YScCu4 (C2/m)

This crystal was built from YScAg4 (C2/m) by replacing Ag by Cu.

Method
The geometry is from PBEsol (420 eV cutoff) under symmetry constraints. Values from the hybrid HSE06, the machine-learned potential PET-OMat-S and r2SCAN follow a separate relaxation.

Computing times, on virtual CPUs of a shared AMD EPYC server
Method | k-points | One run
PBEsol | 11×11×6 | 81 s on 1 CPU
r2SCAN | 11×11×6 | 62 s on 1 CPU
HSE06 | 9×9×5 | 93 s on 6 CPUs
PET-OMat-S | n/a | under 1 s on 1 CPU
One run is the wall time to compute the 6-atom cell from scratch, at fixed geometry with those k-points, plus any analysis of its bands, orbitals and charges, which differs between methods.

HSE06 tends to make a metal's bands too wide and its moments too large, so a GGA is often nearer to measurement. The density of states is a broadened average over interpolated bands, and can be 20% or more from the value at the Fermi level itself.

Structure
Monoclinic, C2/m (No. 12), with a = 8.915 Å, b = 3.386 Å, c = 6.708 Å, β = 110.3°
Sc 2c (0, 0, 1/2)
Y 2a (0, 0, 0)
Cu 4i (0.324, 0, 0.647), 4i (0.330, 0, 0.193)

Stability
At 0 K, PBEsol finds no imaginary vibration at the zone centre, though PET-OMat-S finds a vibration that is very soft or unstable.

Properties
Formation energy (eV/atom): PBEsol gives −0.192, HSE06 gives −0.225, PET-OMat-S gives −0.211, r2SCAN gives −0.195
Volume per atom (Å³): PBEsol gives 15.83, HSE06 gives 16.69, PET-OMat-S gives 16.46, r2SCAN gives 16.24
Bulk modulus (GPa): PBEsol gives 94, PET-OMat-S gives 88, r2SCAN gives 86
Density of states at E_F (states/eV per atom): PBEsol gives 0.41, HSE06 gives 0.34, r2SCAN gives 0.38
Shear modulus (GPa): PBEsol gives 32, PET-OMat-S gives 31, r2SCAN gives 28
Debye temperature from elasticity (K): PBEsol gives 287, PET-OMat-S gives 287, r2SCAN gives 272
Highest phonon at Γ (cm⁻¹): PBEsol gives 260, HSE06 gives 253, PET-OMat-S gives 250, r2SCAN gives 260

It has no band gap in PBEsol. It has none in HSE06 either.